Relaxed structures: MgPdGa

The outermost plane of Ga on both faces of a (10-10) film of MgPdGa was replaced by Al, Y or In. The film has 12 atoms in its cell. They relaxed, at the in-plane lattice that an earlier step gave it.

A (10-10) film of MgPdGa, about 8 Å thick (on the ordered crystal's own axes), relaxed in PBEsol:
12
Lattice="7.3667 0 0 0 3.0628 0 0 0 19.3801" pbc="T T F"
Ga 1.595 1.531 6.436
Mg 6.489 0 6.601
Pd 3.625 0 6.653
Ga 4.745 1.531 8.319
Pd 0.024 1.531 8.656
Mg 2.273 0 8.957
Mg 5.956 0 10.423
Pd 3.707 1.531 10.724
Ga 1.062 1.531 11.062
Pd 7.308 0 12.727
Mg 2.806 0 12.779
Ga 5.278 1.531 12.944

A (10-10) film of MgPdGa, about 8 Å thick (on the ordered crystal's own axes), relaxed in r2SCAN:
12
Lattice="7.3667 0 0 0 3.0628 0 0 0 19.3801" pbc="T T F"
Ga 1.575 1.531 6.394
Pd 3.615 0 6.632
Mg 6.512 0 6.606
Ga 4.753 1.531 8.298
Pd 0.026 1.531 8.679
Mg 2.27 0 8.94
Mg 5.954 0 10.44
Pd 3.709 1.531 10.701
Ga 1.069 1.531 11.083
Pd 7.298 0 12.748
Mg 2.829 0 12.774
Ga 5.258 1.531 12.986

A (10-10) film of MgPdGa, about 8 Å thick (on the ordered crystal's own axes), with Al for the outermost Ga, relaxed in PBEsol:
12
Lattice="7.3667 0 0 0 3.0628 0 0 0 19.507" pbc="T T F"
Al 1.622 1.531 6.537
Mg 6.427 0 6.633
Pd 3.602 0 6.712
Ga 4.741 1.531 8.395
Pd 0.055 1.531 8.653
Mg 2.305 0 9.068
Mg 5.988 0 10.439
Pd 3.738 1.531 10.854
Ga 1.057 1.531 11.112
Pd 7.285 0 12.795
Mg 2.743 0 12.874
Al 5.305 1.531 12.97

A (10-10) film of MgPdGa, about 8 Å thick (on the ordered crystal's own axes), with Al for the outermost Ga, relaxed in r2SCAN:
12
Lattice="7.3667 0 0 0 3.0628 0 0 0 19.507" pbc="T T F"
Al 1.607 1.531 6.511
Mg 6.439 0 6.637
Pd 3.592 0 6.693
Ga 4.747 1.531 8.383
Pd 0.06 1.531 8.663
Mg 2.306 0 9.054
Mg 5.989 0 10.453
Pd 3.743 1.531 10.844
Ga 1.064 1.531 11.124
Pd 7.276 0 12.814
Mg 2.756 0 12.87
Al 5.29 1.531 12.996

A (10-10) film of MgPdGa, about 8 Å thick (on the ordered crystal's own axes), with Y for the outermost Ga, relaxed in PBEsol:
12
Lattice="7.3667 0 0 0 3.0628 0 0 0 19.507" pbc="T T F"
Y 1.649 1.531 6.029
Mg 6.296 0 6.478
Pd 3.77 0 6.745
Pd 0.014 1.531 8.52
Ga 4.732 1.531 8.529
Mg 2.289 0 9.008
Mg 5.972 0 10.499
Ga 1.049 1.531 10.978
Pd 3.698 1.531 10.987
Pd 0.087 0 12.762
Mg 2.613 0 13.029
Y 5.333 1.531 13.478

A (10-10) film of MgPdGa, about 8 Å thick (on the ordered crystal's own axes), with Y for the outermost Ga, relaxed in r2SCAN:
12
Lattice="7.3667 0 0 0 3.0628 0 0 0 19.507" pbc="T T F"
Y 1.657 1.531 5.958
Mg 6.293 0 6.464
Pd 3.777 0 6.728
Pd 0.011 1.531 8.506
Ga 4.727 1.531 8.532
Mg 2.286 0 9
Mg 5.969 0 10.507
Ga 1.044 1.531 10.975
Pd 3.694 1.531 11.001
Pd 0.094 0 12.779
Mg 2.609 0 13.043
Y 5.34 1.531 13.549

A (10-10) film of MgPdGa, about 8 Å thick (on the ordered crystal's own axes), with In for the outermost Ga, relaxed in PBEsol:
12
Lattice="7.3667 0 0 0 3.0628 0 0 0 19.507" pbc="T T F"
In 1.556 1.531 6.146
Pd 3.739 0 6.703
Mg 6.435 0 6.667
Ga 4.761 1.531 8.424
Pd 7.364 1.531 8.746
Mg 2.261 0 8.945
Mg 5.945 0 10.562
Pd 3.681 1.531 10.761
Ga 1.078 1.531 11.083
Pd 0.056 0 12.804
Mg 2.752 0 12.84
In 5.239 1.531 13.361

A (10-10) film of MgPdGa, about 8 Å thick (on the ordered crystal's own axes), with In for the outermost Ga, relaxed in r2SCAN:
12
Lattice="7.3667 0 0 0 3.0628 0 0 0 19.507" pbc="T T F"
In 1.544 1.531 6.083
Pd 3.731 0 6.686
Mg 6.438 0 6.671
Ga 4.765 1.531 8.413
Pd 0.007 1.531 8.75
Mg 2.266 0 8.94
Mg 5.95 0 10.567
Pd 3.69 1.531 10.757
Ga 1.082 1.531 11.094
Pd 0.048 0 12.821
Mg 2.754 0 12.836
In 5.228 1.531 13.424
